Relaxed structures: Sb4Se3Te3

One point defect at a time was put into Sb4Se3Te3: Sb vacancy (next to 4 Se and 2 Te); Sb-on-Te antisite (3-fold site); Te vacancy (6-fold site). The perfect cell has 30 atoms. Its lattice was held, and the atoms relaxed.

Sb4Se3Te3 (P-1), relaxed in PBE+D3(BJ):
{"group": "P-1", "cell": {"a": 4.146, "b": 7.134, "c": 10.17, "alpha": 95.75, "beta": 101.76, "gamma": 90.0}, "sites": [["Sb", "2i", 0.0995, 0.6953, 0.1984], ["Sb", "2i", 0.4038, 0.8122, 0.8101], ["Se", "1a", 0, 0, 0], ["Se", "2i", 0.1702, 0.3807, 0.3404], ["Te", "1e", 0.5, 0.5, 0], ["Te", "2i", 0.3085, 0.1182, 0.62]]}

A neutral Sb vacancy (next to 4 Se and 2 Te) in Sb4Se3Te3 (P-1), 30-atom cell, relaxed in PBE+D3(BJ):
29
Lattice="0.7797 -4.1462 -7.0916 -9.9566 2.0731 -0.069 0.7797 8.2923 -7.0916" pbc="T T T"
Sb -6.56 4.169 -12.837
Sb -0.688 4.156 -12.014
Se -5.25 6.046 -11.47
Te 1.144 2.059 -10.677
Se -2.342 4.078 -9.86
Se -2.371 0.014 -9.826
Sb -6.923 6.203 -9.411
Sb -7.01 2.007 -9.154
Sb -0.732 6.23 -8.495
Sb -0.983 -2.04 -8.45
Sb -0.941 2.064 -8.442
Te -5.276 8.294 -8.032
Te -5.288 4.107 -7.947
Te -5.591 0 -7.653
Se 0.727 0.053 -7.151
Se 0.676 4.163 -7.119
Se 0.669 8.214 -7.14
Te -3.024 6.236 -6.39
Te -3.145 -2.038 -6.291
Te -3.142 2.048 -6.327
Sb -7.298 4.111 -5.698
Sb -1.513 4.151 -4.962
Sb -1.475 -0.01 -4.921
Se -6.074 6.224 -4.413
Se -6.004 2.263 -4.339
Te -9.431 0.008 -3.814
Te 0.364 2.08 -3.552
Se -3.098 0.027 -2.771
Sb -7.648 2.152 -2.221

A neutral Sb-on-Te antisite (3-fold site) in Sb4Se3Te3 (P-1), 30-atom cell, relaxed in PBE+D3(BJ):
30
Lattice="0.7797 -4.1462 -7.0916 -9.9566 2.0731 -0.069 0.7797 8.2923 -7.0916" pbc="T T T"
Sb -0.791 4.191 -12.073
Se -5.243 6.231 -11.528
Te -8.765 4.181 -10.714
Te -8.778 8.274 -10.722
Se -2.308 -0.005 -9.807
Se -2.313 4.14 -9.803
Sb -7.025 2.084 -9.349
Sb -6.926 6.215 -9.302
Sb -1.077 -2.075 -8.387
Sb -0.925 2.081 -8.434
Sb -0.892 6.237 -8.425
Te -5.297 0.008 -7.99
Te -5.295 4.132 -7.996
Te -5.265 8.31 -7.964
Se -9.139 2.083 -7.155
Se -9.151 6.229 -7.161
Se -9.149 10.344 -7.166
Sb -3.214 -2.058 -6.303
Te -3.076 2.083 -6.275
Te -3.091 6.189 -6.28
Sb -7.392 0.016 -5.827
Sb -7.448 4.117 -5.787
Sb -7.383 8.289 -5.801
Sb -1.515 -0.045 -4.968
Sb -1.406 4.138 -4.924
Se -6.072 2.062 -4.429
Se -6.062 6.225 -4.427
Te -9.551 4.13 -3.615
Se -3.103 0.004 -2.719
Sb -7.787 2.059 -2.202

A neutral Te vacancy (6-fold site) in Sb4Se3Te3 (P-1), 30-atom cell, relaxed in PBE+D3(BJ):
{"group": "P-1", "cell": {"a": 8.252, "b": 10.17, "c": 10.939, "alpha": 95.11, "beta": 100.54, "gamma": 100.9}, "sites": [["Sb", "2i", 0.0108, 0.8109, 0.1984], ["Sb", "2i", 0.1619, 0.1933, 0.468], ["Sb", "2i", 0.1961, 0.8135, 0.8803], ["Sb", "2i", 0.3356, 0.1804, 0.1254], ["Sb", "2i", 0.3421, 0.81, 0.5299], ["Sb", "2i", 0.4983, 0.8084, 0.1858], ["Se", "1a", 0, 0, 0], ["Se", "2i", 0.0241, 0.6588, 0.4057], ["Se", "2i", 0.315, 0.3399, 0.933], ["Se", "2i", 0.3304, 0.9957, 0.3341], ["Se", "2i", 0.3571, 0.6603, 0.7405], ["Te", "2i", 0.1455, 0.3542, 0.2535], ["Te", "2i", 0.1694, 0.9999, 0.6704], ["Te", "2i", 0.1799, 0.6186, 0.0648], ["Te", "2i", 0.4872, 0.3742, 0.6105]]}
